Computed properties of MoRu2Co (Pmm2)

MoRu2Co was derived from MoRu2Ir (Pmm2; itself made from Ru by substitution) by replacing Ir by Co.

How was it computed?
Structure relaxed by PBE in the program VASP. Also run on that structure: r2SCAN (VASP). Relaxed separately: the machine-learned potential SevenNet-0.

Computing times, on virtual CPUs of a shared server
Method | k-points | One run
PBE (VASP) | 14×9×8 | 3.6 min on 2 CPUs
r2SCAN (VASP) | 14×9×8 | 8.9 min on 6 CPUs
SevenNet-0 | n/a | under 1 s on 1 CPU
One run is the wall time to compute the 4-atom cell from scratch, at fixed geometry with those k-points, plus any analysis of its bands, orbitals and charges, which differs between methods.

The density of states is a broadened average over interpolated bands, and can be 20% or more from the value at the Fermi level itself. The Fermi velocity is from interpolated bands, which at times puts it 10 to 20% too low. Bulk MoRu2Co was computed with parallel spins. At its relaxed geometry under PBE, the lower of two antiparallel starts ends within 15 meV per magnetic atom, so the true order is left open.

Where are the atoms?
The crystal is orthorhombic (Pmm2). Its primitive cell in extended XYZ format, in Å:
4
Lattice="2.739 0 0 0 4.2474 0 0 0 4.6474" pbc="T T T"
Mo 0 0 1.594
Ru 1.369 0 3.814
Ru 1.369 2.124 0.757
Co 0 2.124 3.13

What does the calculation predict?
Property | PBE | SevenNet-0 | r2SCAN
Formation energy (eV/atom) | 0.054 | 0.000 | n/a
Spin moment per atom (μB) | 0.05 | n/a | 0.23
Volume per atom (Å³) | 13.52 | 13.67 | n/a
Bulk modulus (GPa) | n/a | 274 | n/a
Density of states at E_F (states/eV per atom) | 1.00 | n/a | 0.92
Mean Fermi velocity (10⁵ m/s) | 3.4 | n/a | 3.6

It has no band gap in PBE, and the states at the Fermi level are mainly Ru d and Co d. Local-orbital vdW-DF2 in the program SIESTA disagrees on the volume per atom, giving 14.63 Å³.

What is known of its stability?
At 0 K, SevenNet-0 finds no imaginary vibration in a supercell of 64 atoms. In PBE it is unstable against its elements.